Computed properties of BiNbO4 (Cmcm)

This crystal was modelled from BiVO4 (Cmcm) by replacing V by Nb.

Structure relaxed by r2SCAN in the program VASP. Also run on that structure: the hybrid HSE06 (VASP). Relaxed separately: PBEsol (VASP).

Computing times, on virtual CPUs of a shared Intel Xeon server
Method | k-points | One run
r2SCAN (VASP) | 5×5×4 | 5 min on 2 CPUs
PBEsol (VASP) | 5×5×4 | 5.1 min on 1 CPU
HSE06 (VASP) | 3×3×2 | 4.6 min on 12 CPUs
One run is the wall time to compute the 12-atom cell from scratch, at fixed geometry with those k-points, plus any analysis of its bands, orbitals and charges, which differs between methods.

A machine-learned potential finds that this structure, once disturbed, distorts and gains at least 26 meV per atom. Spin-orbit coupling is left out of the properties listed below, though the crystal holds Bi. Optical values are for the mean permittivity over polarisations, from direct transitions, broadened by 0.1 eV or more, and lack excitons, local fields and phonons. They have a k-mesh of their own (8×8×6), which can leave them a few per cent off. For HSE06 they come from the transitions of r2SCAN, all moved by the difference between the direct gaps, which can jump by a few tenths of an eV where that gap changes its k-point or its bands. The onset of absorption is not the band gap. In tests on known crystals, it was typically 23% too low in PBEsol and 8% too low in r2SCAN, but 9% too high with the hybrid HSE06. In tests on transparent crystals, the index at 589 nm was typically 11% too high in PBEsol and 6% too high in r2SCAN, and 3 or 4% off with the hybrid HSE06.

The crystal is orthorhombic (Cmcm). Its primitive cell in POSCAR format:
BiNbO4
1.0
3.1202 -4.5671 0
3.1202 4.5671 0
0 0 7.3803
O Nb Bi
8 2 2
Direct
0.7498 0.2502 0.5494
0.2502 0.7498 0.4506
0.2502 0.7498 0.0494
0.7498 0.2502 0.9506
0.7795 0.7331 0.75
0.2205 0.2669 0.25
0.7331 0.7795 0.25
0.2669 0.2205 0.75
0.6358 0.3642 0.75
0.3642 0.6358 0.25
0 0 0.5
0 0 0

Band gap (eV): r2SCAN gives 2.91, HSE06 gives 3.62, PBEsol gives 2.51
Formation energy (eV/atom): r2SCAN gives −2.187, PBEsol gives −2.077
Volume per atom (Å³): r2SCAN gives 17.53, PBEsol gives 17.47
Onset of strong absorption (10 per μm), in eV: r2SCAN gives 4.05, HSE06 gives 4.73, PBEsol gives 3.63
Reflectance at 589 nm (%): r2SCAN gives 14.5, HSE06 gives 13.0, PBEsol gives 16.7

In r2SCAN the gap is indirect; the valence edge is mainly O p; the conduction edge is mainly Bi p.

A sample of this composition has been made, with a cell that fits P-1 (Muktha et al., 2006).

At 0 K, the machine-learned potential PET-MAD-S 1.6 finds it unstable, with imaginary vibration at the zone centre (down to 141i cm⁻¹).